Relaxed structures: CdZnS2

Biaxial strain was applied to CdZnS2 in the (10-10) plane. Positive strain is tensile. Indices refer to the conventional cell of the ordered crystal (R3m). The atoms and the rest of the lattice relaxed, so that the only stress is the imposed one.

CdZnS2 (R3m), -0.5% biaxial strain in the (10-10) plane, relaxed in PBEsol (VASP):
{"group": "Cm", "cell": {"a": 6.861, "b": 3.921, "c": 6.888, "beta": 109.66}, "sites": [["Cd", "2a", 0.0013, 0.5, 0.506], ["S", "2a", 0.1182, 0, 0.3535], ["S", "2a", 0.1313, 0.5, 0.8924], ["Zn", "2a", 0.4992, 0.5, 0.9981]]}

CdZnS2 (R3m), -1% biaxial strain in the (10-10) plane, relaxed in PBEsol (VASP):
{"group": "Cm", "cell": {"a": 6.897, "b": 3.902, "c": 6.871, "beta": 110.08}, "sites": [["Cd", "2a", 0.0005, 0.5, 0.5055], ["S", "2a", 0.1188, 0, 0.3539], ["S", "2a", 0.1319, 0.5, 0.8931], ["Zn", "2a", 0.4988, 0.5, 0.9975]]}

CdZnS2 (R3m), -1.5% biaxial strain in the (10-10) plane, relaxed in PBEsol (VASP):
{"group": "Cm", "cell": {"a": 6.933, "b": 3.882, "c": 6.854, "beta": 110.47}, "sites": [["Cd", "2a", 0.4991, 0, 0.505], ["S", "2a", 0.119, 0, 0.3544], ["S", "2a", 0.1331, 0.5, 0.8937], ["Zn", "2a", 0.4989, 0.5, 0.9968]]}

CdZnS2 (R3m), -1.5% biaxial strain in the (10-10) plane, other dimensions held, relaxed in PBEsol (VASP):
{"group": "Cm", "cell": {"a": 6.826, "b": 3.882, "c": 6.812, "beta": 109.51}, "sites": [["Cd", "2a", 0.5, 0, 0.5065], ["S", "2a", 0.1182, 0, 0.3533], ["S", "2a", 0.1327, 0.5, 0.8933], ["Zn", "2a", 0.499, 0.5, 0.997]]}
